Relaxed structures: HfPt3Si4

A uniaxial stress strained HfPt3Si4 along [100]. Positive strain is tensile. Indices refer to the conventional cell of the ordered crystal (Pm). The atoms and the rest of the lattice relaxed, so that the only stress is the imposed one.

HfPt3Si4 (Pm), relaxed in PBE (GPAW):
{"group": "Pm", "cell": {"a": 5.717, "b": 3.651, "c": 6.278, "beta": 90.58}, "sites": [["Hf", "1a", 0.5089, 0, 0.6897], ["Pt", "1a", 0.9999, 0, 0.7902], ["Pt", "1b", 0.4995, 0.5, 0.3227], ["Pt", "1b", 0.9879, 0.5, 0.193], ["Si", "1a", 0.1695, 0, 0.402], ["Si", "1a", 0.6719, 0, 0.0881], ["Si", "1b", 0.3136, 0.5, 0.9447], ["Si", "1b", 0.8487, 0.5, 0.5695]]}

HfPt3Si4 (Pm), +0.8% uniaxial strain along [100], relaxed in r2SCAN (VASP):
{"group": "Pm", "cell": {"a": 5.709, "b": 3.626, "c": 6.213, "beta": 90.64}, "sites": [["Hf", "1a", 0.5078, 0, 0.6905], ["Pt", "1a", 0.9973, 0, 0.7867], ["Pt", "1b", 0.5009, 0.5, 0.3248], ["Pt", "1b", 0.9891, 0.5, 0.1919], ["Si", "1a", 0.168, 0, 0.4028], ["Si", "1a", 0.6721, 0, 0.0891], ["Si", "1b", 0.3152, 0.5, 0.9474], ["Si", "1b", 0.8495, 0.5, 0.5668]]}

HfPt3Si4 (Pm), +0.8% uniaxial strain along [100], relaxed in PBE (GPAW):
{"group": "Pm", "cell": {"a": 5.763, "b": 3.64, "c": 6.258, "beta": 90.59}, "sites": [["Hf", "1a", 0.5092, 0, 0.6893], ["Pt", "1a", 0.9992, 0, 0.7909], ["Pt", "1b", 0.4999, 0.5, 0.3228], ["Pt", "1b", 0.9881, 0.5, 0.1917], ["Si", "1a", 0.1689, 0, 0.403], ["Si", "1a", 0.6721, 0, 0.0887], ["Si", "1b", 0.3136, 0.5, 0.9451], ["Si", "1b", 0.8489, 0.5, 0.5685]]}

HfPt3Si4 (Pm), +1.6% uniaxial strain along [100], relaxed in r2SCAN (VASP):
{"group": "Pm", "cell": {"a": 5.755, "b": 3.617, "c": 6.191, "beta": 90.65}, "sites": [["Hf", "1a", 0.5079, 0, 0.69], ["Pt", "1a", 0.9963, 0, 0.7875], ["Pt", "1b", 0.5016, 0.5, 0.325], ["Pt", "1b", 0.9896, 0.5, 0.1904], ["Si", "1a", 0.1672, 0, 0.4034], ["Si", "1a", 0.6721, 0, 0.0899], ["Si", "1b", 0.3155, 0.5, 0.9478], ["Si", "1b", 0.8499, 0.5, 0.5659]]}

HfPt3Si4 (Pm), +1.6% uniaxial strain along [100], relaxed in PBE (GPAW):
{"group": "Pm", "cell": {"a": 5.808, "b": 3.631, "c": 6.236, "beta": 90.6}, "sites": [["Hf", "1a", 0.5095, 0, 0.6889], ["Pt", "1a", 0.9985, 0, 0.7915], ["Pt", "1b", 0.5003, 0.5, 0.3229], ["Pt", "1b", 0.9884, 0.5, 0.1905], ["Si", "1a", 0.1684, 0, 0.4037], ["Si", "1a", 0.6725, 0, 0.0895], ["Si", "1b", 0.3135, 0.5, 0.9453], ["Si", "1b", 0.849, 0.5, 0.5677]]}

HfPt3Si4 (Pm), +2.4% uniaxial strain along [100], relaxed in r2SCAN (VASP):
{"group": "Pm", "cell": {"a": 5.8, "b": 3.609, "c": 6.17, "beta": 90.67}, "sites": [["Hf", "1a", 0.508, 0, 0.6894], ["Pt", "1a", 0.9951, 0, 0.7883], ["Pt", "1b", 0.5023, 0.5, 0.3253], ["Pt", "1b", 0.9901, 0.5, 0.1891], ["Si", "1a", 0.1663, 0, 0.4041], ["Si", "1a", 0.6723, 0, 0.0906], ["Si", "1b", 0.3157, 0.5, 0.9482], ["Si", "1b", 0.8502, 0.5, 0.565]]}

HfPt3Si4 (Pm), +2.4% uniaxial strain along [100], relaxed in PBE (GPAW):
{"group": "Pm", "cell": {"a": 5.854, "b": 3.623, "c": 6.215, "beta": 90.64}, "sites": [["Hf", "1a", 0.5098, 0, 0.6886], ["Pt", "1a", 0.9977, 0, 0.792], ["Pt", "1b", 0.5006, 0.5, 0.3228], ["Pt", "1b", 0.9888, 0.5, 0.1895], ["Si", "1a", 0.1679, 0, 0.4045], ["Si", "1a", 0.673, 0, 0.0904], ["Si", "1b", 0.3131, 0.5, 0.9453], ["Si", "1b", 0.849, 0.5, 0.5669]]}

HfPt3Si4 (Pm), +2.4% uniaxial strain along [100], other dimensions held, relaxed in r2SCAN (VASP):
{"group": "Pm", "cell": {"a": 5.8, "b": 3.634, "c": 6.237, "beta": 90.61}, "sites": [["Hf", "1a", 0.5067, 0, 0.6909], ["Pt", "1a", 0.9941, 0, 0.7853], ["Pt", "1b", 0.5038, 0.5, 0.3242], ["Pt", "1b", 0.9911, 0.5, 0.1927], ["Si", "1a", 0.1684, 0, 0.4035], ["Si", "1a", 0.6739, 0, 0.09], ["Si", "1b", 0.3134, 0.5, 0.948], ["Si", "1b", 0.8485, 0.5, 0.5654]]}

HfPt3Si4 (Pm), +2.4% uniaxial strain along [100], other dimensions held, relaxed in PBE (GPAW):
{"group": "Pm", "cell": {"a": 5.854, "b": 3.652, "c": 6.278, "beta": 90.62}, "sites": [["Hf", "1a", 0.5085, 0, 0.69], ["Pt", "1a", 0.9965, 0, 0.7894], ["Pt", "1b", 0.5024, 0.5, 0.3219], ["Pt", "1b", 0.9899, 0.5, 0.1929], ["Si", "1a", 0.1698, 0, 0.4036], ["Si", "1a", 0.6747, 0, 0.0901], ["Si", "1b", 0.3107, 0.5, 0.9449], ["Si", "1b", 0.8476, 0.5, 0.5674]]}
